Relaxed structures: Al2BiPO8

In Al2BiPO8, every Bi atom was replaced by As or Sb. Each began in the structure of Al2BiPO8, and the atoms and the lattice relaxed within its symmetry.

Al2SbPO8 (P222), held on the lattice of Al2BiPO8, relaxed in PBE+D3(BJ) (VASP):
{"group": "P222", "cell": {"a": 4.822, "b": 5.571, "c": 6.919}, "sites": [["Al", "1a", 0, 0, 0], ["Al", "1g", 0, 0.5, 0.5], ["O", "4u", 0.1869, 0.262, 0.3679], ["O", "4u", 0.2858, 0.1528, 0.8807], ["P", "1b", 0.5, 0, 0], ["Sb", "1d", 0, 0, 0.5]]}
